Crystal record: TlGa4AlSb6 (P3m1)

TlGa4AlSb6 was built from InGa4AlSb6 (P3m1; itself made from GaSb by substitution) by replacing In by Tl.

Our DFT code relaxed the cell in r2SCAN, with our DFT code's soft PAW datasets, plane waves to 500 eV, Gaussian smearing of 0.1 eV. A copy was also relaxed with PBEsol (our DFT code) and the hybrid HISS+SOC (our DFT code).

Computing times, on virtual CPUs of a shared AMD EPYC server
Method | k-points | One run
r2SCAN (our DFT code) | 8×8×2 | 2.1 min on 1 CPU
PBEsol (our DFT code) | 8×8×2 | 74 s on 1 CPU
r2SCAN+D3(BJ)+SOC (our DFT code) | 8×8×2 | 74 s on 4 CPUs
HSE06 (VASP) | 8×8×2 | not given
HISS+SOC (our DFT code) | 8×8×2 | 9 min on 16 CPUs
One run is the wall time to compute the 12-atom cell from scratch, at fixed geometry with those k-points, plus any analysis of its bands, orbitals and charges, which differs between methods. HSE06 (VASP) takes its exact exchange from every second k-point along each axis.

HISS is a doubly range-separated hybrid on PBE, with exact exchange only at middle range.

The crystal is trigonal, P3m1 (No. 156), with a = 4.402 Å, c = 21.652 Å. Its sites are Al 1a (0, 0, 0.9963); Ga 1b (1/3, 2/3, 0.1597), 1a (0, 0, 0.5079), 1b (1/3, 2/3, 0.6704), 1c (2/3, 1/3, 0.8327); Tl 1c (2/3, 1/3, 0.3315); Sb 1b (1/3, 2/3, 0.0364), 1c (2/3, 1/3, 0.1993), 1a (0, 0, 0.3857), 1b (1/3, 2/3, 0.5475), 1c (2/3, 1/3, 0.7100), 1a (0, 0, 0.8726). Al has 4 Sb at 2.68 to 2.69 Å; Tl has 4 Sb at 2.80 to 2.86 Å; Ga has 4 Sb at 2.65 to 2.68 Å.

At 0 K, r2SCAN finds no imaginary vibration at the zone centre.

Property | Method and value
Formation energy (eV/atom) | r2SCAN gives −0.164, PBEsol gives −0.053
Volume per atom (Å³) | r2SCAN gives 30.29, PBEsol gives 29.93, HISS+SOC gives 29.59
Bulk modulus (GPa) | PBEsol gives 48
Shear modulus (GPa) | PBEsol gives 25
Debye temperature from elasticity (K) | PBEsol gives 224
Highest TO phonon at Γ (cm⁻¹) | r2SCAN gives 321, PBEsol gives 315

It has no band gap in r2SCAN. It has none in HSE06 either. VdW-DF2 in the program VASP disagrees on the volume per atom, giving 34.57 Å³.